Computed properties of RuAu3 (Cmmm)

RuAu3 was derived from RuRh3 (Cmmm) by replacing Rh by Au.

Method
The geometry is from r2SCAN (our DFT code, 500 eV cutoff) under symmetry constraints. Values from the hybrid HSE06 (our DFT code) follow a separate relaxation.

Computing times, on virtual CPUs of a shared AMD EPYC server
Method | k-points | One run
r2SCAN (our DFT code) | 8×8×13 | 57 s on 1 CPU
TPSS (VASP) | 8×8×13 | not given
HSE06 (our DFT code) | 7×7×11 | 62 s on 4 CPUs
One run is the wall time to compute the 4-atom cell from scratch, at fixed geometry with those k-points, plus any analysis of its bands, orbitals and charges, which differs between methods.

A machine-learned potential finds that this structure, once disturbed, distorts and gains at least 11 meV per atom. The plasma energy is the unscreened one, from the bands' slopes on the Fermi surface, which was sampled on a fine grid of its own, and not on the k-mesh. It is not the plasmon's energy, which is shifted by transitions between bands. Among metals that have been measured, Drude fits to optical data mostly come within 10% of such values for simple and noble metals. They are up to about 40% lower for transition metals and their compounds, and lower still for strongly correlated ones. The mean over directions is a root mean square. Spin-orbit coupling can matter with Au: in tests on metals with 5d elements, it lowered the plasma energy by 5% typically and 17% at most. The product ρλ of resistivity and mean free path follows from the Fermi surface alone, which was sampled on a fine grid of its own, and not on the k-mesh. It assumes one mean free path λ for all electrons, and gives neither ρ nor λ by itself. The smaller it is, the less resistivity a thin film's or wire's surfaces add. As a guide to real films it is rough: among metals that have been measured, fits to resistivity against thickness match it for some, and are larger for most, at times tenfold. The mean over directions is a harmonic one. Spin-orbit coupling can matter with Au: in tests on W and Pt, it raised ρλ by 10 to 25%. HSE06 tends to make a metal's bands too wide and its moments too large, so a GGA is often nearer to measurement.

Properties
Formation energy (eV/atom): r2SCAN gives 0.331, HSE06 gives 0.377
Volume per atom (Å³): r2SCAN gives 16.51, HSE06 gives 16.43
Drude plasma energy (mean over directions), in eV: r2SCAN gives 5.14
Resistivity times mean free path, ρλ (mean over directions), in 10⁻¹⁶ Ω m²: r2SCAN gives 11.89

It has no band gap in r2SCAN, and the states at the Fermi level are mainly Ru d. It has none in HSE06 either. Local-orbital vdW-DF2 in the program SIESTA disagrees on the volume per atom, giving 19.19 Å³.

Stability
At 0 K, r2SCAN finds no imaginary vibration at the zone centre, though the machine-learned potential PET-MAD-S 1.6 finds it unstable, with imaginary vibration in a supercell of 64 atoms (down to 54i cm⁻¹). In r2SCAN it is unstable against its elements.

Structure
The crystal is orthorhombic (Cmmm). Its primitive cell in JSON:
{"lattice_angstrom": [[2.9717, -4.0778, 0.0], [2.9717, 4.0778, 0.0], [0.0, 0.0, 2.7256]], "species": ["Ru", "Au", "Au", "Au"], "fractional": [[0.0, 0.0, 0.0], [0.5, 0.5, 0.0], [0.0, 0.5, 0.5], [0.5, 0.0, 0.5]]}